Crystal record: CaLa2Zn (P4/mmm)

The starting structure is a calculated one from the Alexandria database (agm003173619).

Method
Structure relaxed by PBEsol in our DFT code. Relaxed separately: r2SCAN (our DFT code).

Computing times, on virtual CPUs of a shared AMD EPYC server
Method | k-points | One run
PBEsol (our DFT code) | 10×10×5 | 23 s on 1 CPU
r2SCAN (our DFT code) | 10×10×5 | 37 s on 1 CPU
mBEEF (VASP) | 10×10×5 | not given
HSE06 (our DFT code) | 8×8×4 | 56 s on 2 CPUs
One run is the wall time to compute the 4-atom cell from scratch, at fixed geometry with those k-points, plus any analysis of its bands, orbitals and charges, which differs between methods.

The plasma energy is the unscreened one, from the bands' slopes on the Fermi surface, which was sampled on a fine grid of its own, and not on the k-mesh. It is not the plasmon's energy, which is shifted by transitions between bands. Among metals that have been measured, Drude fits to optical data mostly come within 10% of such values for simple and noble metals. They are up to about 40% lower for transition metals and their compounds, and lower still for strongly correlated ones. The mean over directions is a root mean square. The resistivity is only the part that phonons cause in a perfect, ordered crystal, by the Boltzmann equation with harmonic phonons and no thermal expansion. In tests, half of 74 compounds measured 1.1 to 2 times r2SCAN's value, or 1.2 to 2.1 times PBEsol's, in part from their defects. A quarter measured more, carbides often several times as much, and a few about a third less than was computed. With a mean free path under about 3 nm a real metal's resistivity begins to saturate. That is left out, and may be why PBEsol puts titanium's and vanadium's about 25% high. The mean over directions is the inverse of the mean conductivity, and is near a polycrystal's value.

Properties
Property | Method and value
Formation energy (eV/atom) | PBEsol gives −0.097, r2SCAN gives −0.140
Volume per atom (Å³) | PBEsol gives 31.40, r2SCAN gives 33.99
Resistivity from phonons at 300 K (mean over directions), in μΩ cm | PBEsol gives 75.0
Drude plasma energy (mean over directions), in eV | PBEsol gives 3.00, r2SCAN gives 2.89

It has no band gap in PBEsol. It has none in HSE06 either. The machine-learned potential SevenNet-0 has no result, as it relaxes the parent to another structure.

Stability
At 0 K, PBEsol finds no imaginary vibration in a supercell of 128 atoms.

Structure
Tetragonal, P4/mmm (No. 123), with a = 3.811 Å, c = 8.649 Å
Ca 1a (0, 0, 0)
Zn 1b (0, 0, 1/2)
La 2h (1/2, 1/2, 0.310)